Relaxed structures: Mg2Zn4S5Se

In Mg2Zn4S5Se, every Mg atom was replaced by Be or Ca. Each began in the structure of Mg2Zn4S5Se, and the atoms and the lattice relaxed within its symmetry.

Mg2Zn4S5Se (P3m1), relaxed in r2SCAN:
{"group": "P3m1", "cell": {"a": 3.905, "c": 19.183}, "sites": [["Mg", "1a", 0, 0, 0.3343], ["Mg", "1b", "1/3", "2/3", 0.001], ["S", "1a", 0, 0, 0.4623], ["S", "1b", "1/3", "2/3", 0.1291], ["S", "1b", "1/3", "2/3", 0.6233], ["S", "1c", "2/3", "1/3", 0.2897], ["S", "1c", "2/3", "1/3", 0.9563], ["Se", "1a", 0, 0, 0.7888], ["Zn", "1a", 0, 0, 0.661], ["Zn", "1b", "1/3", "2/3", 0.5014], ["Zn", "1c", "2/3", "1/3", 0.168], ["Zn", "1c", "2/3", "1/3", 0.8349]]}

Mg2Zn4S5Se (P3m1), relaxed in PBEsol:
{"group": "P3m1", "cell": {"a": 3.885, "c": 19.111}, "sites": [["Mg", "1a", 0, 0, 0.3348], ["Mg", "1b", "1/3", "2/3", 0.0011], ["S", "1a", 0, 0, 0.4631], ["S", "1b", "1/3", "2/3", 0.1295], ["S", "1b", "1/3", "2/3", 0.6235], ["S", "1c", "2/3", "1/3", 0.2893], ["S", "1c", "2/3", "1/3", 0.9555], ["Se", "1a", 0, 0, 0.7883], ["Zn", "1a", 0, 0, 0.6608], ["Zn", "1b", "1/3", "2/3", 0.5017], ["Zn", "1c", "2/3", "1/3", 0.1679], ["Zn", "1c", "2/3", "1/3", 0.8345]]}

Be2Zn4S5Se (P3m1), relaxed in PBEsol:
{"group": "P3m1", "cell": {"a": 3.697, "c": 18.277}, "sites": [["Be", "1a", 0, 0, 0.3292], ["Be", "1b", "1/3", "2/3", 0.0085], ["S", "1a", 0, 0, 0.443], ["S", "1b", "1/3", "2/3", 0.123], ["S", "1b", "1/3", "2/3", 0.615], ["S", "1c", "2/3", "1/3", 0.2958], ["S", "1c", "2/3", "1/3", 0.9746], ["Se", "1a", 0, 0, 0.7929], ["Zn", "1a", 0, 0, 0.6609], ["Zn", "1b", "1/3", "2/3", 0.4888], ["Zn", "1c", "2/3", "1/3", 0.1694], ["Zn", "1c", "2/3", "1/3", 0.8489]]}

Ca2Zn4S5Se (P3m1), relaxed in PBEsol:
{"group": "P3m1", "cell": {"a": 3.967, "c": 20.208}, "sites": [["Ca", "1a", 0, 0, 0.3427], ["Ca", "1b", "1/3", "2/3", 0.9978], ["S", "1a", 0, 0, 0.4778], ["S", "1b", "1/3", "2/3", 0.1328], ["S", "1b", "1/3", "2/3", 0.6285], ["S", "1c", "2/3", "1/3", 0.2827], ["S", "1c", "2/3", "1/3", 0.9377], ["Se", "1a", 0, 0, 0.7825], ["Zn", "1a", 0, 0, 0.6619], ["Zn", "1b", "1/3", "2/3", 0.5138], ["Zn", "1c", "2/3", "1/3", 0.1684], ["Zn", "1c", "2/3", "1/3", 0.8236]]}
